Relaxed structures: TaCo6Ge6

A uniaxial stress strained TaCo6Ge6 along [1-100]. Positive strain is tensile. The atoms and the rest of the lattice relaxed, so that the only stress is the imposed one.

TaCo6Ge6 (P6/mmm), -2% uniaxial strain along [1-100], relaxed in PBE (VASP):
{"group": "Cmmm", "cell": {"a": 5.049, "b": 8.523, "c": 7.781}, "sites": [["Co", "4l", 0, 0.5, 0.2492], ["Co", "8m", 0.25, 0.25, 0.2487], ["Ge", "4i", 0, 0.3333, 0], ["Ge", "4j", 0, 0.3329, 0.5], ["Ge", "4k", 0, 0, 0.3349], ["Ta", "2a", 0, 0, 0]]}

TaCo6Ge6 (P6/mmm), -1% uniaxial strain along [1-100], relaxed in PBE (VASP):
{"group": "Cmmm", "cell": {"a": 5.035, "b": 8.61, "c": 7.766}, "sites": [["Co", "4l", 0, 0.5, 0.249], ["Co", "8m", 0.25, 0.25, 0.2488], ["Ge", "4i", 0, 0.3333, 0], ["Ge", "4j", 0, 0.3331, 0.5], ["Ge", "4k", 0, 0, 0.335], ["Ta", "2a", 0, 0, 0]]}

TaCo6Ge6 (P6/mmm), +1% uniaxial strain along [1-100], relaxed in PBE (VASP):
{"group": "Cmmm", "cell": {"a": 5.008, "b": 8.784, "c": 7.736}, "sites": [["Co", "4l", 0, 0.5, 0.2487], ["Co", "8m", 0.25, 0.25, 0.2488], ["Ge", "4i", 0, 0.3334, 0], ["Ge", "4j", 0, 0.3335, 0.5], ["Ge", "4k", 0, 0, 0.3352], ["Ta", "2a", 0, 0, 0]]}

TaCo6Ge6 (P6/mmm), +2% uniaxial strain along [1-100], relaxed in PBE (VASP):
{"group": "Cmmm", "cell": {"a": 4.996, "b": 8.87, "c": 7.722}, "sites": [["Co", "4l", 0, 0.5, 0.2486], ["Co", "8m", 0.25, 0.25, 0.2488], ["Ge", "4i", 0, 0.3336, 0], ["Ge", "4j", 0, 0.3335, 0.5], ["Ge", "4k", 0, 0, 0.3353], ["Ta", "2a", 0, 0, 0]]}

TaCo6Ge6 (P6/mmm), +2% uniaxial strain along [1-100], relaxed in r2SCAN (GPAW):
{"group": "Cmmm", "cell": {"a": 4.952, "b": 8.791, "c": 7.643}, "sites": [["Co", "4l", 0, 0.5, 0.2493], ["Co", "8m", 0.25, 0.25, 0.2493], ["Ge", "4i", 0, 0.3337, 0], ["Ge", "4j", 0, 0.3335, 0.5], ["Ge", "4k", 0, 0, 0.3355], ["Ta", "2a", 0, 0, 0]]}

TaCo6Ge6 (P6/mmm), +2% uniaxial strain along [1-100], other dimensions held, relaxed in PBE (VASP):
{"group": "Cmmm", "cell": {"a": 5.021, "b": 8.87, "c": 7.751}, "sites": [["Co", "4l", 0, 0.5, 0.2489], ["Co", "8m", 0.25, 0.25, 0.2487], ["Ge", "4i", 0, 0.3337, 0], ["Ge", "4j", 0, 0.3334, 0.5], ["Ge", "4k", 0, 0, 0.335], ["Ta", "2a", 0, 0, 0]]}
